Relaxed structures: Ag3Cu

Films of Ag3Cu with (11-20) faces were cut to different thicknesses. Each has the bulk's composition, and bare surfaces. Indices refer to the conventional cell of the ordered crystal (R-3m). On the cubic axes of the simpler crystal in which Cu and Ag aren't told apart, (11-20) is of the type {110}. The in-plane lattice was held at the bulk's, and all atoms relaxed.

Ag3Cu (R-3m), relaxed in PBEsol:
{"group": "R-3m", "cell": {"a": 2.817, "c": 53.938}, "sites": [["Ag", "6c", 0, 0, 0.0662], ["Ag", "6c", 0, 0, 0.3113], ["Ag", "6c", 0, 0, 0.4436], ["Cu", "6c", 0, 0, 0.1838]]}

Ag3Cu (R-3m), relaxed in r2SCAN+D3(BJ)-ATM:
{"group": "R-3m", "cell": {"a": 2.835, "c": 54.281}, "sites": [["Ag", "6c", 0, 0, 0.0664], ["Ag", "6c", 0, 0, 0.3112], ["Ag", "6c", 0, 0, 0.444], ["Cu", "6c", 0, 0, 0.1835]]}

The (11-20) surface of Ag3Cu (R-3m), 4.2 Å film, relaxed in r2SCAN:
24
Lattice="18.2428 0 0 -0.4442 4.9107 0 0 0 15.8169" pbc="T T F"
Ag 12.24 0.169 6.51
Ag 1.111 0.945 6.505
Ag 14.48 2.063 6.501
Ag 3.318 2.847 6.501
Ag 16.687 3.966 6.505
Ag 5.559 4.742 6.51
Cu 8.025 1.594 6.755
Cu 9.774 3.316 6.755
Ag 3.547 0.388 7.908
Cu 10.049 0.824 7.908
Ag 16.916 1.509 7.908
Ag 5.739 2.289 7.908
Ag 12.059 2.621 7.908
Ag 0.883 3.401 7.908
Cu 7.75 4.087 7.908
Ag 14.252 4.523 7.908
Cu 8.025 1.594 9.062
Cu 9.774 3.316 9.062
Ag 12.24 0.169 9.307
Ag 1.111 0.945 9.312
Ag 14.48 2.063 9.316
Ag 3.318 2.847 9.316
Ag 16.687 3.966 9.312
Ag 5.559 4.742 9.307

The (11-20) surface of Ag3Cu (R-3m), 4.2 Å film, relaxed in PBEsol:
24
Lattice="18.0532 0.0003 0 -0.4395 4.8587 0 0 0 15.8169" pbc="T T F"
Ag 12.132 0.176 6.528
Ag 1.095 0.934 6.521
Ag 14.342 2.047 6.517
Ag 3.272 2.812 6.517
Ag 16.519 3.925 6.521
Ag 5.481 4.683 6.528
Cu 7.927 1.576 6.754
Cu 9.687 3.283 6.754
Ag 3.499 0.379 7.908
Cu 9.953 0.823 7.908
Ag 16.743 1.495 7.908
Ag 5.663 2.256 7.908
Ag 11.951 2.603 7.908
Ag 0.87 3.364 7.908
Cu 7.661 4.036 7.908
Ag 14.115 4.48 7.908
Cu 7.927 1.576 9.062
Cu 9.687 3.283 9.062
Ag 12.132 0.176 9.289
Ag 1.095 0.934 9.296
Ag 14.342 2.047 9.3
Ag 3.272 2.812 9.3
Ag 16.519 3.925 9.296
Ag 5.481 4.683 9.289

The (11-20) surface of Ag3Cu (R-3m), 5.6 Å film, relaxed in r2SCAN:
32
Lattice="18.2428 0 0 -0.4442 4.9107 0 0 0 17.2253" pbc="T T F"
Ag 12.264 0.093 6.532
Ag 1.091 0.97 6.488
Ag 14.517 2.001 6.491
Ag 3.282 2.91 6.491
Ag 16.708 3.94 6.488
Ag 5.535 4.818 6.532
Cu 7.994 1.63 6.95
Cu 9.804 3.281 6.95
Ag 3.506 0.448 7.811
Ag 16.925 1.486 7.824
Ag 5.682 2.367 7.829
Ag 12.116 2.544 7.829
Ag 0.873 3.425 7.824
Ag 14.292 4.462 7.811
Cu 10.063 0.803 7.861
Cu 7.735 4.108 7.861
Ag 12.338 0.088 9.396
Ag 1.096 0.97 9.401
Cu 7.958 1.653 9.364
Ag 14.514 2.007 9.414
Ag 3.284 2.904 9.414
Cu 9.841 3.258 9.364
Ag 16.703 3.941 9.401
Ag 5.46 4.822 9.396
Cu 10.026 0.825 10.275
Cu 7.772 4.085 10.275
Ag 3.504 0.454 10.734
Ag 16.93 1.485 10.737
Ag 5.757 2.363 10.694
Ag 12.042 2.548 10.694
Ag 0.869 3.426 10.737
Ag 14.294 4.456 10.734

The (11-20) surface of Ag3Cu (R-3m), 5.6 Å film, relaxed in PBEsol:
32
Lattice="18.0532 0.0003 0 -0.4395 4.8587 0 0 0 17.2253" pbc="T T F"
Ag 12.151 0.113 6.548
Ag 1.079 0.955 6.51
Ag 14.37 1.994 6.514
Ag 3.244 2.865 6.514
Ag 16.535 3.904 6.51
Ag 5.462 4.746 6.548
Cu 7.905 1.603 6.937
Cu 9.709 3.256 6.937
Ag 3.464 0.43 7.829
Ag 16.751 1.475 7.839
Ag 5.617 2.321 7.844
Ag 11.997 2.538 7.844
Ag 0.862 3.384 7.839
Ag 14.149 4.429 7.829
Cu 9.967 0.804 7.876
Cu 7.647 4.055 7.876
Cu 7.867 1.626 9.349
Cu 9.747 3.233 9.349
Ag 12.217 0.109 9.381
Ag 1.082 0.955 9.386
Ag 14.369 2 9.396
Ag 3.245 2.859 9.396
Ag 16.531 3.904 9.386
Ag 5.397 4.75 9.381
Cu 9.928 0.826 10.288
Cu 7.685 4.033 10.288
Ag 3.463 0.435 10.711
Ag 16.755 1.475 10.716
Ag 5.682 2.317 10.677
Ag 11.931 2.542 10.677
Ag 0.859 3.384 10.716
Ag 14.15 4.424 10.711

The (11-20) surface of Ag3Cu (R-3m), 7.0 Å film, relaxed in r2SCAN:
40
Lattice="18.2428 0 0 -0.4442 4.9107 0 0 0 18.6337" pbc="T T F"
Ag 1.1 0.963 6.44
Ag 14.494 2.023 6.446
Ag 3.305 2.888 6.446
Ag 16.698 3.947 6.44
Ag 12.205 0.144 6.506
Ag 5.593 4.767 6.506
Cu 8.037 1.588 6.941
Cu 9.761 3.323 6.941
Ag 3.524 0.423 7.802
Ag 16.925 1.494 7.81
Ag 5.712 2.321 7.841
Ag 12.087 2.59 7.841
Ag 0.874 3.417 7.81
Ag 14.275 4.488 7.802
Cu 10.058 0.822 8.03
Cu 7.741 4.089 8.03
Ag 12.323 0.124 9.317
Ag 1.101 0.959 9.317
Cu 7.987 1.623 9.317
Ag 14.52 2.031 9.317
Ag 3.278 2.88 9.317
Cu 9.812 3.288 9.317
Ag 16.698 3.952 9.317
Ag 5.476 4.786 9.317
Cu 10.058 0.822 10.604
Cu 7.741 4.089 10.604
Ag 3.524 0.423 10.832
Ag 16.925 1.494 10.824
Ag 5.712 2.321 10.792
Ag 12.087 2.59 10.792
Ag 0.874 3.417 10.824
Ag 14.275 4.488 10.832
Cu 8.037 1.588 11.693
Cu 9.761 3.323 11.693
Ag 12.205 0.144 12.128
Ag 5.593 4.767 12.128
Ag 1.1 0.963 12.194
Ag 14.494 2.023 12.188
Ag 3.305 2.888 12.188
Ag 16.698 3.947 12.194

The (11-20) surface of Ag3Cu (R-3m), 7.0 Å film, relaxed in PBEsol:
40
Lattice="18.0532 0.0003 0 -0.4395 4.8587 0 0 0 18.6337" pbc="T T F"
Ag 12.097 0.158 6.532
Ag 1.087 0.949 6.475
Ag 14.348 2.014 6.478
Ag 3.265 2.845 6.478
Ag 16.527 3.91 6.475
Ag 5.517 4.701 6.532
Cu 7.944 1.565 6.939
Cu 9.669 3.294 6.939
Ag 3.482 0.408 7.826
Ag 16.75 1.482 7.833
Ag 0.864 3.377 7.833
Ag 14.132 4.451 7.826
Ag 5.643 2.281 7.861
Ag 11.97 2.578 7.861
Cu 9.96 0.822 8.035
Cu 7.653 4.037 8.035
Ag 12.203 0.139 9.317
Ag 1.088 0.945 9.317
Cu 7.893 1.602 9.317
Ag 14.373 2.021 9.317
Ag 3.241 2.838 9.317
Cu 9.72 3.257 9.317
Ag 16.526 3.914 9.317
Ag 5.411 4.72 9.317
Cu 9.96 0.822 10.599
Cu 7.653 4.037 10.599
Ag 3.482 0.408 10.808
Ag 16.75 1.482 10.8
Ag 5.643 2.281 10.773
Ag 11.97 2.578 10.773
Ag 0.864 3.377 10.8
Ag 14.132 4.451 10.808
Cu 7.944 1.565 11.694
Cu 9.669 3.294 11.694
Ag 12.097 0.158 12.102
Ag 5.517 4.701 12.102
Ag 1.087 0.949 12.159
Ag 14.348 2.014 12.156
Ag 3.265 2.845 12.156
Ag 16.527 3.91 12.159

The (11-20) surface of Ag3Cu (R-3m), 7.0 Å film, relaxed in r2SCAN+D3(BJ)-ATM:
40
Lattice="18.1679 0.0001 0 -0.4424 4.8901 0 0 0 18.6337" pbc="T T F"
Ag 1.095 0.96 6.441
Ag 14.436 2.014 6.448
Ag 3.289 2.877 6.448
Ag 16.63 3.93 6.441
Ag 12.159 0.145 6.509
Ag 5.567 4.746 6.509
Cu 8.004 1.58 6.943
Cu 9.722 3.311 6.943
Ag 3.506 0.422 7.81
Ag 16.856 1.487 7.817
Ag 5.686 2.31 7.849
Ag 12.04 2.58 7.849
Ag 0.869 3.403 7.817
Ag 14.219 4.468 7.81
Cu 10.018 0.82 8.035
Cu 7.707 4.071 8.035
Ag 12.275 0.124 9.317
Ag 1.095 0.955 9.317
Cu 7.951 1.618 9.317
Ag 14.463 2.021 9.317
Ag 3.263 2.869 9.317
Cu 9.775 3.272 9.317
Ag 16.63 3.935 9.317
Ag 5.451 4.766 9.317
Cu 10.018 0.82 10.599
Cu 7.707 4.071 10.599
Ag 3.506 0.422 10.824
Ag 16.856 1.487 10.817
Ag 5.686 2.31 10.785
Ag 12.04 2.58 10.785
Ag 0.869 3.403 10.817
Ag 14.219 4.468 10.824
Cu 8.004 1.58 11.691
Cu 9.722 3.311 11.691
Ag 12.159 0.145 12.125
Ag 5.567 4.746 12.125
Ag 1.095 0.96 12.192
Ag 14.436 2.014 12.186
Ag 3.289 2.877 12.186
Ag 16.63 3.93 12.192
